Relaxed structures: TiCo2

The amount of Ge in TiCo2 was varied, by putting it in place of one Ti atom in cells of 24 and 12 atoms. In each cell the atoms and the lattice relaxed.

TiCo2 (Fd-3m), relaxed in GAM (VASP):
{"group": "Fd-3m", "origin": 2, "cell": {"a": 6.647}, "sites": [["Co", "16d", 0, 0, 0.5], ["Ti", "8a", 0.125, 0.125, 0.125]]}

Ge substituting for Ti in TiCo2 (Fd-3m), 12.5% Ge, spin-polarized, relaxed in r2SCAN (our DFT code):
{"group": "P-43m", "cell": {"a": 6.676}, "sites": [["Co", "4e", 0.3757, 0.3757, 0.6243], ["Co", "12i", 0.1252, 0.1252, 0.6246], ["Ge", "1a", 0, 0, 0], ["Ti", "3c", 0, 0.5, 0.5], ["Ti", "4e", 0.2469, 0.2469, 0.2469]]}

Ge substituting for Ti in TiCo2 (Fd-3m), 12.5% Ge, spin-polarized, relaxed in PBEsol (our DFT code):
{"group": "P-43m", "cell": {"a": 6.547}, "sites": [["Co", "4e", 0.3762, 0.3762, 0.6238], ["Co", "12i", 0.1266, 0.1266, 0.6242], ["Ge", "1a", 0, 0, 0], ["Ti", "3c", 0, 0.5, 0.5], ["Ti", "4e", 0.2456, 0.2456, 0.2456]]}

Ge substituting for Ti in TiCo2 (Fd-3m), 12.5% Ge, spin-polarized, relaxed in GAM (VASP):
{"group": "P-43m", "cell": {"a": 6.73}, "sites": [["Co", "4e", 0.3755, 0.3755, 0.6245], ["Co", "12i", 0.1253, 0.1253, 0.6255], ["Ge", "1a", 0, 0, 0], ["Ti", "3c", 0, 0.5, 0.5], ["Ti", "4e", 0.2464, 0.2464, 0.2464]]}

Ge substituting for Ti in TiCo2 (Fd-3m), 12.5% Ge, spin-polarized, relaxed in r2SCAN+rVV10 (our DFT code):
{"group": "P-43m", "cell": {"a": 6.654}, "sites": [["Co", "4e", 0.3757, 0.3757, 0.6243], ["Co", "12i", 0.1253, 0.1253, 0.6247], ["Ge", "1a", 0, 0, 0], ["Ti", "3c", 0, 0.5, 0.5], ["Ti", "4e", 0.2469, 0.2469, 0.2469]]}

Ge substituting for Ti in TiCo2 (Fd-3m), 12.5% Ge, spin-polarized, relaxed in HISS (our DFT code):
{"group": "P-43m", "cell": {"a": 6.88}, "sites": [["Co", "4e", 0.3732, 0.3732, 0.6268], ["Co", "12i", 0.1212, 0.1212, 0.627], ["Ge", "1a", 0, 0, 0], ["Ti", "3c", 0, 0.5, 0.5], ["Ti", "4e", 0.246, 0.246, 0.246]]}

Ge substituting for Ti in TiCo2 (Fd-3m), 12.5% Ge, spin-polarized, relaxed in HSE06 (our DFT code):
{"group": "P-43m", "cell": {"a": 6.778}, "sites": [["Co", "4e", 0.375, 0.375, 0.625], ["Co", "12i", 0.1237, 0.1237, 0.6242], ["Ge", "1a", 0, 0, 0], ["Ti", "3c", 0, 0.5, 0.5], ["Ti", "4e", 0.2445, 0.2445, 0.2445]]}

Ge substituting for Ti in TiCo2 (Fd-3m), 25% Ge, relaxed in r2SCAN (our DFT code):
{"group": "P-4m2", "cell": {"a": 4.631, "c": 6.577}, "sites": [["Co", "4j", 0, 0.2494, 0.3761], ["Co", "4k", 0.2478, 0.5, 0.1281], ["Ge", "1a", 0, 0, 0], ["Ti", "1c", 0.5, 0.5, 0.5], ["Ti", "2g", 0, 0.5, 0.7593]]}

Ge substituting for Ti in TiCo2 (Fd-3m), 25% Ge, relaxed in PBEsol (our DFT code):
{"group": "P-4m2", "cell": {"a": 4.619, "c": 6.552}, "sites": [["Co", "4j", 0, 0.25, 0.3765], ["Co", "4k", 0.2484, 0.5, 0.128], ["Ge", "1a", 0, 0, 0], ["Ti", "1c", 0.5, 0.5, 0.5], ["Ti", "2g", 0, 0.5, 0.7583]]}

Ge substituting for Ti in TiCo2 (Fd-3m), 25% Ge, relaxed in GAM (VASP):
{"group": "P-4m2", "cell": {"a": 4.674, "c": 6.622}, "sites": [["Co", "4j", 0, 0.2489, 0.3745], ["Co", "4k", 0.2476, 0.5, 0.126], ["Ge", "1a", 0, 0, 0], ["Ti", "1c", 0.5, 0.5, 0.5], ["Ti", "2g", 0, 0.5, 0.7569]]}

Ge substituting for Ti in TiCo2 (Fd-3m), 25% Ge, relaxed in LDA (GPAW):
{"group": "P-4m2", "cell": {"a": 4.582, "c": 6.498}, "sites": [["Co", "4j", 0, 0.2501, 0.3764], ["Co", "4k", 0.2486, 0.5, 0.1278], ["Ge", "1a", 0, 0, 0], ["Ti", "1c", 0.5, 0.5, 0.5], ["Ti", "2g", 0, 0.5, 0.7578]]}

Ge substituting for Ti in TiCo2 (Fd-3m), 25% Ge, relaxed in r2SCAN+rVV10 (our DFT code):
{"group": "P-4m2", "cell": {"a": 4.619, "c": 6.558}, "sites": [["Co", "4j", 0, 0.2493, 0.376], ["Co", "4k", 0.2478, 0.5, 0.1279], ["Ge", "1a", 0, 0, 0], ["Ti", "1c", 0.5, 0.5, 0.5], ["Ti", "2g", 0, 0.5, 0.7589]]}

Ge substituting for Ti in TiCo2 (Fd-3m), 25% Ge, relaxed in HISS (our DFT code):
{"group": "P-4m2", "cell": {"a": 4.599, "c": 6.503}, "sites": [["Co", "4j", 0, 0.2521, 0.3748], ["Co", "4k", 0.248, 0.5, 0.129], ["Ge", "1a", 0, 0, 0], ["Ti", "1c", 0.5, 0.5, 0.5], ["Ti", "2g", 0, 0.5, 0.7619]]}

Ge substituting for Ti in TiCo2 (Fd-3m), 25% Ge, relaxed in HSE06 (our DFT code):
{"group": "P-4m2", "cell": {"a": 4.616, "c": 6.531}, "sites": [["Co", "4j", 0, 0.251, 0.3752], ["Co", "4k", 0.2479, 0.5, 0.1282], ["Ge", "1a", 0, 0, 0], ["Ti", "1c", 0.5, 0.5, 0.5], ["Ti", "2g", 0, 0.5, 0.7613]]}
